Relaxed structures: Ti6W5Ru

In Ti6W5Ru, every Ru atom was replaced by Al, Co or Rh. Each began in the structure of Ti6W5Ru, and the atoms and the lattice relaxed within its symmetry.

Ti6W5Al (Immm), relaxed in PBEsol (Quantum ESPRESSO):
{"group": "Immm", "cell": {"a": 4.495, "b": 6.268, "c": 13.267}, "sites": [["Al", "2c", 0, 0, 0.5], ["Ti", "4g", 0, 0.2391, 0], ["Ti", "8l", 0, 0.2565, 0.3286], ["W", "2b", 0, 0.5, 0.5], ["W", "4i", 0, 0, 0.1659], ["W", "4j", 0, 0.5, 0.1664]]}

Ti6W5Co (Immm), relaxed in PBEsol (Quantum ESPRESSO):
{"group": "Immm", "cell": {"a": 4.426, "b": 6.237, "c": 13.074}, "sites": [["Co", "2c", 0, 0, 0.5], ["Ti", "4g", 0, 0.2594, 0], ["Ti", "8l", 0, 0.2456, 0.3364], ["W", "2b", 0, 0.5, 0.5], ["W", "4i", 0, 0, 0.1634], ["W", "4j", 0, 0.5, 0.1714]]}

Ti6W5Rh (Immm), relaxed in PBEsol (Quantum ESPRESSO):
{"group": "Immm", "cell": {"a": 4.437, "b": 6.266, "c": 13.188}, "sites": [["Rh", "2c", 0, 0, 0.5], ["Ti", "4g", 0, 0.2531, 0], ["Ti", "8l", 0, 0.2486, 0.3345], ["W", "2b", 0, 0.5, 0.5], ["W", "4i", 0, 0, 0.1645], ["W", "4j", 0, 0.5, 0.1716]]}
